Computed properties of ZnGa2GeO6 (P4/mmm)

This crystal was derived from ZnIn2GeO6 (P4/mmm; itself made from LaAlO3 by substitution) by replacing In by Ga.

Method
The geometry is from r2SCAN (VASP, 520 eV cutoff) under symmetry constraints. Single-point runs followed with LDA (Quantum ESPRESSO). Values from PBEsol (VASP) and the machine-learned potential MACE-MPA-0 follow a separate relaxation.

Computing times, on virtual CPUs of a shared Intel Xeon server
Method | k-points | One run
r2SCAN (VASP) | 9×9×5 | not given
PBEsol (VASP) | 9×9×5 | not given
LDA (Quantum ESPRESSO) | 9×9×5 | 4.1 min on 2 CPUs
LAK (VASP) | 9×9×5 | not given
MACE-MPA-0 | n/a | under 1 s on 1 CPU
One run is the wall time to compute the 10-atom cell from scratch, at fixed geometry with those k-points, plus any analysis of its bands, orbitals and charges, which differs between methods.

A machine-learned potential finds that this structure, once disturbed, distorts and gains at least 819 meV per atom. The density of states is a broadened average over interpolated bands, and can be 20% or more from the value at the Fermi level itself.

Structure
data_ZnGa2GeO6
_symmetry_space_group_name_H-M 'P4/mmm'
_symmetry_Int_Tables_number 123
_cell_length_a 3.675
_cell_length_b 3.675
_cell_length_c 7.919
_cell_angle_alpha 90
_cell_angle_beta 90
_cell_angle_gamma 90
loop_
_atom_site_label
_atom_site_fract_x
_atom_site_fract_y
_atom_site_fract_z
O1 0 0.5 0
O2 0 0 0.2378
O3 0 0.5 0.5
Zn1 0 0 0.5
Ge1 0 0 0
Ga1 0.5 0.5 0.2977

Stability
At 0 K, MACE-MPA-0 finds it unstable, with imaginary vibration at the zone centre (down to 244i cm⁻¹).

Properties
Property | Method and value
Formation energy (eV/atom) | r2SCAN gives −0.808, PBEsol gives −0.786, MACE-MPA-0 gives −0.914
Volume per atom (Å³) | r2SCAN gives 10.70, PBEsol gives 10.73, MACE-MPA-0 gives 11.13
Density of states at E_F (states/eV per atom) | r2SCAN gives 0.26, PBEsol gives 0.38, LDA gives 0.40

It has no band gap in r2SCAN, and the states at the Fermi level are mainly O p.